Relaxed structures: Ti2NbSb

In Ti2NbSb, every Ti atom was replaced by Sc, Zr or Hf. Each began in the structure of Ti2NbSb, and the atoms and the lattice relaxed within its symmetry.

Sc2NbSb (Ama2), relaxed in PBEsol (VASP):
{"group": "Ama2", "cell": {"a": 5.444, "b": 7.72, "c": 7.653}, "sites": [["Nb", "4b", 0.25, 0.1165, 0.3626], ["Sb", "4b", 0.25, 0.2513, 0.7416], ["Sc", "4a", 0, 0, 0.0029], ["Sc", "4b", 0.25, 0.371, 0.1117]]}

Zr2NbSb (Ama2), relaxed in PBEsol (VASP):
{"group": "Ama2", "cell": {"a": 5.438, "b": 7.722, "c": 7.672}, "sites": [["Nb", "4b", 0.25, 0.1209, 0.3648], ["Sb", "4b", 0.25, 0.25, 0.7425], ["Zr", "4a", 0, 0, 0.9966], ["Zr", "4b", 0.25, 0.3745, 0.1149]]}

Hf2NbSb (Ama2), relaxed in PBEsol (VASP):
{"group": "Ama2", "cell": {"a": 5.43, "b": 7.568, "c": 7.694}, "sites": [["Hf", "4a", 0, 0, 0.9941], ["Hf", "4b", 0.25, 0.3724, 0.114], ["Nb", "4b", 0.25, 0.1289, 0.3681], ["Sb", "4b", 0.25, 0.2525, 0.7427]]}

Hf2NbSb (Ama2), held on the lattice of Ti2NbSb, relaxed in r2SCAN (VASP):
{"group": "Ama2", "cell": {"a": 5.237, "b": 7.317, "c": 7.469}, "sites": [["Hf", "4a", 0, 0, 0.9937], ["Hf", "4b", 0.25, 0.3726, 0.1139], ["Nb", "4b", 0.25, 0.1282, 0.3687], ["Sb", "4b", 0.25, 0.2516, 0.7426]]}

Hf2NbSb (Ama2), held on the lattice of Ti2NbSb, relaxed in PBEsol (VASP):
{"group": "Ama2", "cell": {"a": 5.177, "b": 7.252, "c": 7.402}, "sites": [["Hf", "4a", 0, 0, 0.9932], ["Hf", "4b", 0.25, 0.3729, 0.1141], ["Nb", "4b", 0.25, 0.1278, 0.3689], ["Sb", "4b", 0.25, 0.2522, 0.7426]]}
